Crystal record: Pb3SiGe4 (R3m)

This crystal was built from Sn3SiGe4 (R3m; itself made from Ge by substitution) by replacing Sn by Pb.

We optimised the atoms and lattice with plane-wave r2SCAN in our DFT code, keeping the symmetry. For comparison we relaxed it with PBEsol (our DFT code) and the machine-learned potential PET-OMAD-S.

Computing times, on virtual CPUs of a shared AMD EPYC server
Method | k-points | One run
r2SCAN (our DFT code) | 10×10×10 | 4.8 min on 1 CPU
PBEsol (our DFT code) | 10×10×10 | 2.6 min on 1 CPU
r2SCAN+SOC (our DFT code) | 10×10×10 | 2.8 min on 4 CPUs
HLE17 (VASP) | 10×10×10 | not given
HSE06 (our DFT code) | 8×8×8 | 89 s on 16 CPUs
PET-OMAD-S | n/a | under 1 s on 1 CPU
One run is the wall time to compute the 8-atom cell from scratch, at fixed geometry with those k-points, plus any analysis of its bands, orbitals and charges, which differs between methods.

The cell's proportions changed by 33% as it relaxed. A machine-learned potential finds that this structure, once disturbed, distorts and gains at least 66 meV per atom. The density of states is a broadened average over interpolated bands, and can be 20% or more from the value at the Fermi level itself.

Trigonal, R3m (No. 160, hexagonal axes), with a = 3.883 Å, c = 51.621 Å
Si 3a (0, 0, 0.7471)
Ge 3a (0, 0, 0.0157), 3a (0, 0, 0.7005), 3a (0, 0, 0.4293), 3a (0, 0, 0.1793)
Pb 3a (0, 0, 0.4825), 3a (0, 0, 0.2342), 3a (0, 0, 0.9614)

Property | Method and value
Formation energy (eV/atom) | r2SCAN gives 0.218, PBEsol gives 0.230, PET-OMAD-S gives 0.224
Volume per atom (Å³) | r2SCAN gives 28.09, PBEsol gives 27.34, PET-OMAD-S gives 27.39
Density of states at E_F (states/eV per atom) | r2SCAN gives 0.27, PBEsol gives 0.33
Highest phonon at Γ (cm⁻¹) | r2SCAN gives 408, PBEsol gives 403, PET-OMAD-S gives 386

It has no band gap in r2SCAN, and the states at the Fermi level are mainly Pb p and Ge p. It has none in HSE06 either. r2SCAN-L in the program VASP has no result, as it failed a test of convergence.

At 0 K, r2SCAN finds no imaginary vibration at the zone centre, though PBEsol finds a vibration that is very soft or unstable. In r2SCAN it is unstable against its elements.